Relaxed structures: CoNiSi4

A uniaxial stress strained CoNiSi4 along [001]. Positive strain is tensile. Indices refer to the conventional cell of the ordered crystal (C2/m). On the cubic axes of the simpler crystal in which Co and Ni aren't told apart, [001] is of the type <211>. The atoms and the rest of the lattice relaxed, so that the only stress is the imposed one.

CoNiSi4 (C2/m), relaxed in PBE (GPAW):
{"group": "C2/m", "cell": {"a": 12.645, "b": 3.811, "c": 6.609, "beta": 100.15}, "sites": [["Co", "4i", 0.1243, 0, 0.3724], ["Ni", "4i", 0.1257, 0.5, 0.8751], ["Si", "4i", 0.0624, 0, 0.6828], ["Si", "4i", 0.0626, 0.5, 0.1896], ["Si", "4i", 0.1868, 0, 0.0654], ["Si", "4i", 0.1881, 0.5, 0.558]]}

CoNiSi4 (C2/m), -1.5% uniaxial strain along [001], relaxed in PBE (GPAW):
{"group": "C2/m", "cell": {"a": 12.709, "b": 3.832, "c": 6.511, "beta": 100.44}, "sites": [["Co", "4i", 0.1242, 0, 0.3725], ["Ni", "4i", 0.1259, 0.5, 0.8752], ["Si", "4i", 0.0618, 0.5, 0.1904], ["Si", "4i", 0.0618, 0, 0.6842], ["Si", "4i", 0.1874, 0, 0.0643], ["Si", "4i", 0.1889, 0.5, 0.5572]]}

CoNiSi4 (C2/m), +1.5% uniaxial strain along [001], relaxed in PBE (GPAW):
{"group": "C2/m", "cell": {"a": 12.599, "b": 3.788, "c": 6.709, "beta": 99.86}, "sites": [["Co", "4i", 0.1244, 0, 0.3724], ["Ni", "4i", 0.1256, 0.5, 0.8751], ["Si", "4i", 0.0628, 0, 0.6813], ["Si", "4i", 0.0632, 0.5, 0.1887], ["Si", "4i", 0.1864, 0, 0.0667], ["Si", "4i", 0.1876, 0.5, 0.559]]}

CoNiSi4 (C2/m), +3% uniaxial strain along [001], relaxed in PBE (GPAW):
{"group": "C2/m", "cell": {"a": 12.566, "b": 3.766, "c": 6.808, "beta": 99.66}, "sites": [["Co", "4i", 0.1244, 0, 0.3723], ["Ni", "4i", 0.1256, 0.5, 0.8751], ["Si", "4i", 0.0631, 0, 0.6797], ["Si", "4i", 0.0635, 0.5, 0.1877], ["Si", "4i", 0.1861, 0, 0.0681], ["Si", "4i", 0.1872, 0.5, 0.5601]]}

CoNiSi4 (C2/m), +3% uniaxial strain along [001], other dimensions held, relaxed in PBE (GPAW):
{"group": "C2/m", "cell": {"a": 12.657, "b": 3.811, "c": 6.808, "beta": 100.45}, "sites": [["Co", "4i", 0.1243, 0, 0.3724], ["Ni", "4i", 0.1257, 0.5, 0.8751], ["Si", "4i", 0.0633, 0, 0.68], ["Si", "4i", 0.0636, 0.5, 0.1878], ["Si", "4i", 0.1859, 0, 0.0681], ["Si", "4i", 0.1872, 0.5, 0.5598]]}
